Relaxed structures: BaSr2Zn

One point defect at a time was put into BaSr2Zn: Zn vacancy; Sr vacancy (12-fold site); Ba-on-Sr antisite (12-fold site). The perfect cell has 32 atoms. Its lattice was held, and the atoms relaxed.

BaSr2Zn (P4mm), relaxed in PBEsol:
{"group": "P4mm", "cell": {"a": 4.014, "c": 10.25}, "sites": [["Ba", "1a", 0, 0, 0.9978], ["Sr", "1a", 0, 0, 0.6362], ["Sr", "1b", 0.5, 0.5, 0.3271], ["Zn", "1b", 0.5, 0.5, 0.8069]]}

A neutral Zn vacancy in BaSr2Zn (P4mm), 32-atom cell, relaxed in r2SCAN:
{"group": "I4mm", "cell": {"a": 11.599, "c": 21.088}, "sites": [["Ba", "8d", 0, 0.2485, 0.5029], ["Ba", "8d", 0, 0.2554, 0.001], ["Sr", "2a", 0, 0, 0.3361], ["Sr", "2a", 0, 0, 0.8352], ["Sr", "4b", 0, 0.5, 0.336], ["Sr", "8c", 0.25, 0.25, 0.8355], ["Sr", "8d", 0, 0.2497, 0.6805], ["Sr", "8d", 0, 0.2549, 0.1818], ["Zn", "2a", 0, 0, 0.5986], ["Zn", "4b", 0, 0.5, 0.097], ["Zn", "8c", 0.249, 0.249, 0.0972]]}

A neutral Zn vacancy in BaSr2Zn (P4mm), 32-atom cell, relaxed in PBEsol:
{"group": "I4mm", "cell": {"a": 11.354, "c": 20.5}, "sites": [["Ba", "8d", 0, 0.2488, 0.5013], ["Ba", "8d", 0, 0.2546, 0.9999], ["Sr", "2a", 0, 0, 0.3366], ["Sr", "2a", 0, 0, 0.8369], ["Sr", "4b", 0, 0.5, 0.3372], ["Sr", "8c", 0.2499, 0.2499, 0.8367], ["Sr", "8d", 0, 0.2496, 0.6818], ["Sr", "8d", 0, 0.2541, 0.1828], ["Zn", "2a", 0, 0, 0.5974], ["Zn", "4b", 0, 0.5, 0.096], ["Zn", "8c", 0.2496, 0.2496, 0.0961]]}

A neutral Sr vacancy (12-fold site) in BaSr2Zn (P4mm), 32-atom cell, relaxed in r2SCAN:
{"group": "I4mm", "cell": {"a": 11.599, "c": 21.088}, "sites": [["Ba", "8d", 0, 0.2483, 0.5072], ["Ba", "8d", 0, 0.2522, 0.9976], ["Sr", "2a", 0, 0, 0.8359], ["Sr", "4b", 0, 0.5, 0.3354], ["Sr", "8c", 0.2263, 0.2263, 0.3357], ["Sr", "8d", 0, 0.2494, 0.1759], ["Sr", "8d", 0, 0.2516, 0.6853], ["Zn", "2a", 0, 0, 0.0897], ["Zn", "2a", 0, 0, 0.603], ["Zn", "4b", 0, 0.5, 0.0974], ["Zn", "8c", 0.2494, 0.2494, 0.5976]]}

A neutral Sr vacancy (12-fold site) in BaSr2Zn (P4mm), 32-atom cell, relaxed in PBEsol:
{"group": "I4mm", "cell": {"a": 11.354, "c": 20.5}, "sites": [["Ba", "8d", 0, 0.248, 0.5056], ["Ba", "8d", 0, 0.252, 0.9967], ["Sr", "2a", 0, 0, 0.8369], ["Sr", "4b", 0, 0.5, 0.3365], ["Sr", "8c", 0.2275, 0.2275, 0.3369], ["Sr", "8d", 0, 0.2491, 0.1775], ["Sr", "8d", 0, 0.2515, 0.6861], ["Zn", "2a", 0, 0, 0.0901], ["Zn", "2a", 0, 0, 0.6021], ["Zn", "4b", 0, 0.5, 0.0962], ["Zn", "8c", 0.2494, 0.2494, 0.5964]]}

A neutral Ba-on-Sr antisite (12-fold site) in BaSr2Zn (P4mm), 32-atom cell, relaxed in r2SCAN:
{"group": "I4mm", "cell": {"a": 11.599, "c": 21.088}, "sites": [["Ba", "2a", 0, 0, 0.3361], ["Ba", "8d", 0, 0.2501, 0.0022], ["Ba", "8d", 0, 0.2512, 0.503], ["Sr", "2a", 0, 0, 0.8352], ["Sr", "4b", 0, 0.5, 0.3352], ["Sr", "8c", 0.2474, 0.2474, 0.8353], ["Sr", "8d", 0, 0.2503, 0.6808], ["Sr", "8d", 0, 0.2511, 0.1802], ["Zn", "2a", 0, 0, 0.0979], ["Zn", "2a", 0, 0, 0.5964], ["Zn", "4b", 0, 0.5, 0.0981], ["Zn", "8c", 0.25, 0.25, 0.5975]]}

A neutral Ba-on-Sr antisite (12-fold site) in BaSr2Zn (P4mm), 32-atom cell, relaxed in PBEsol:
{"group": "I4mm", "cell": {"a": 11.354, "c": 20.5}, "sites": [["Ba", "2a", 0, 0, 0.3372], ["Ba", "8d", 0, 0.25, 0.0012], ["Ba", "8d", 0, 0.2509, 0.5015], ["Sr", "2a", 0, 0, 0.8363], ["Sr", "4b", 0, 0.5, 0.3364], ["Sr", "8c", 0.2482, 0.2482, 0.8365], ["Sr", "8d", 0, 0.2501, 0.6818], ["Sr", "8d", 0, 0.2507, 0.1815], ["Zn", "2a", 0, 0, 0.0969], ["Zn", "2a", 0, 0, 0.5954], ["Zn", "4b", 0, 0.5, 0.0969], ["Zn", "8c", 0.25, 0.25, 0.5964]]}
